Relaxed structures: Li2TaNbO6

In Li2TaNbO6, one Ta atom in 4 was replaced by Ti, Mo or W. All runs used one cell of 40 atoms, in which the atoms and the lattice relaxed.

Li2TaNbO6 (R3), relaxed in LDA (VASP):
{"group": "R3", "cell": {"a": 5.078, "c": 13.687}, "sites": [["Li", "3a", 0, 0, 0.2204], ["Li", "3a", 0, 0, 0.7179], ["Nb", "3a", 0, 0, 0.5032], ["O", "9b", 0.0116, 0.6346, 0.7685], ["O", "9b", 0.0128, 0.3767, 0.2685], ["Ta", "3a", 0, 0, 0.0037]]}

Ti substituting for Ta in Li2TaNbO6 (R3), 1 in 4, spin-polarized, relaxed in LDA (VASP):
{"group": "R3", "cell": {"a": 10.131, "c": 13.671}, "sites": [["Li", "3a", 0, 0, 0.2129], ["Li", "3a", 0, 0, 0.7182], ["Li", "9b", 0.0066, 0.5032, 0.7181], ["Li", "9b", 0.1677, 0.8304, 0.5561], ["Nb", "3a", 0, 0, 0.5025], ["Nb", "9b", 0.1664, 0.3341, 0.8365], ["O", "9b", 0.0193, 0.1717, 0.4344], ["O", "9b", 0.0206, 0.3494, 0.934], ["O", "9b", 0.0223, 0.6742, 0.4363], ["O", "9b", 0.0247, 0.8538, 0.9361], ["O", "9b", 0.151, 0.6741, 0.9356], ["O", "9b", 0.1519, 0.4794, 0.4345], ["O", "9b", 0.1602, 0.1459, 0.6017], ["O", "9b", 0.1611, 0.0187, 0.1015], ["Ta", "9b", 0.1663, 0.8324, 0.338], ["Ti", "3a", 0, 0, 0.0031]]}

Mo substituting for Ta in Li2TaNbO6 (R3), 1 in 4, spin-polarized, relaxed in LDA (VASP):
{"group": "R3", "cell": {"a": 10.151, "c": 13.655}, "sites": [["Li", "3a", 0, 0, 0.2223], ["Li", "3a", 0, 0, 0.7199], ["Li", "9b", 0.0008, 0.4984, 0.7198], ["Li", "9b", 0.164, 0.3335, 0.5541], ["Mo", "3a", 0, 0, 0.007], ["Nb", "3a", 0, 0, 0.5031], ["Nb", "9b", 0.0006, 0.5017, 0.5056], ["O", "9b", 0.0199, 0.6731, 0.4351], ["O", "9b", 0.0209, 0.1721, 0.4352], ["O", "9b", 0.0216, 0.8552, 0.9328], ["O", "9b", 0.0234, 0.3516, 0.9341], ["O", "9b", 0.1498, 0.4769, 0.435], ["O", "9b", 0.1514, 0.6732, 0.9349], ["O", "9b", 0.1597, 0.1462, 0.6022], ["O", "9b", 0.1628, 0.0217, 0.0971], ["Ta", "9b", 0.1665, 0.8312, 0.3385]]}

W substituting for Ta in Li2TaNbO6 (R3), 1 in 4, spin-polarized, relaxed in LDA (VASP):
{"group": "R3", "cell": {"a": 10.162, "c": 13.662}, "sites": [["Li", "3a", 0, 0, 0.2263], ["Li", "3a", 0, 0, 0.7195], ["Li", "9b", 0.0006, 0.4971, 0.2205], ["Li", "9b", 0.1651, 0.3343, 0.0536], ["Nb", "3a", 0, 0, 0.5031], ["Nb", "9b", 0.0024, 0.5033, 0.5065], ["O", "9b", 0.0198, 0.6731, 0.4349], ["O", "9b", 0.0214, 0.172, 0.435], ["O", "9b", 0.0217, 0.8553, 0.9326], ["O", "9b", 0.0239, 0.3524, 0.9336], ["O", "9b", 0.1491, 0.4763, 0.4344], ["O", "9b", 0.1513, 0.6732, 0.9346], ["O", "9b", 0.1595, 0.1461, 0.602], ["O", "9b", 0.1629, 0.022, 0.0963], ["Ta", "9b", 0.1664, 0.8307, 0.3384], ["W", "3a", 0, 0, 0.0094]]}
